Relaxed structures: Au

In pure Au, every Au atom was replaced by Co, Ni or Pd. Each began in the structure of Au, and the atoms and the lattice relaxed within its symmetry.

Au (I4/mmm), relaxed in AM05 (Quantum ESPRESSO):
{"group": "I4/mmm", "cell": {"a": 3.446, "c": 2.878}, "sites": [["Au", "2a", 0, 0, 0]]}

Co (I4/mmm), spin-polarized, unstable to distortion according to a learned potential, relaxed in AM05 (Quantum ESPRESSO):
{"group": "I4/mmm", "cell": {"a": 2.83, "c": 2.618}, "sites": [["Co", "2a", 0, 0, 0]]}

Ni (I4/mmm), spin-polarized, unstable to distortion according to a learned potential, relaxed in AM05 (Quantum ESPRESSO):
{"group": "I4/mmm", "cell": {"a": 2.887, "c": 2.5}, "sites": [["Ni", "2a", 0, 0, 0]]}

Pd (I4/mmm), unstable to distortion according to a learned potential, relaxed in AM05 (Quantum ESPRESSO):
{"group": "I4/mmm", "cell": {"a": 3.215, "c": 2.837}, "sites": [["Pd", "2a", 0, 0, 0]]}
